Trigonal Al5N3PAs from first principles

Al5N3PAs was built from Ga5N3PAs (R3m; itself made from GaN by substitution) by replacing Ga by Al.

We optimised the atoms and lattice with plane-wave r2SCAN in VASP, keeping the symmetry. For comparison we relaxed it with PBEsol (VASP) and the machine-learned potential PET-MAD-S 1.6.

Computing times, on virtual CPUs of a shared Intel Xeon server
Method | k-points | One run
r2SCAN (VASP) | 11×11×11 | 2.9 min on 4 CPUs
PBEsol (VASP) | 11×11×11 | 2.7 min on 2 CPUs
LAK (VASP) | 11×11×11 | 9.4 min on 2 CPUs
rMS-RPBEl (VASP) | 11×11×11 | 5.8 min on 2 CPUs
HSE06 (VASP) | 10×10×10 | 85 min on 16 CPUs
PET-MAD-S 1.6 | n/a | under 1 s on 1 CPU
One run is the wall time to compute the 10-atom cell from scratch, at fixed geometry with those k-points, plus any analysis of its bands, orbitals and charges, which differs between methods. HSE06 (VASP) takes its exact exchange from every second k-point along each axis.

The formation energy's elemental references include orthorhombic P. The density of states is a broadened average over interpolated bands, and can be 20% or more from the value at the Fermi level itself.

data_Al5N3PAs
_symmetry_space_group_name_H-M 'R3m'
_symmetry_Int_Tables_number 160
_cell_length_a 3.384
_cell_length_b 3.384
_cell_length_c 43.004
_cell_angle_alpha 90
_cell_angle_beta 90
_cell_angle_gamma 120
loop_
_atom_site_label
_atom_site_fract_x
_atom_site_fract_y
_atom_site_fract_z
N1 0 0 0.6491
N2 0 0 0.2591
N3 0 0 0.0394
P1 0 0 0.8569
Al1 0 0 0.9952
Al2 0 0 0.6051
Al3 0 0 0.2152
Al4 0 0 0.8033
Al5 0 0 0.3851
As1 0 0 0.4415

Property | Method and value
Formation energy (eV/atom) | r2SCAN gives −0.869, PBEsol gives −0.745, PET-MAD-S 1.6 gives −0.873
Volume per atom (Å³) | r2SCAN gives 14.21, PBEsol gives 14.00, PET-MAD-S 1.6 gives 14.09
Bulk modulus (GPa) | PET-MAD-S 1.6 gives 130
Density of states at E_F (states/eV per atom) | r2SCAN gives 0.09, PBEsol gives 0.17

It has no band gap in r2SCAN. It has none in HSE06 either.

At 0 K, PET-MAD-S 1.6 finds no imaginary vibration in a supercell of 40 atoms.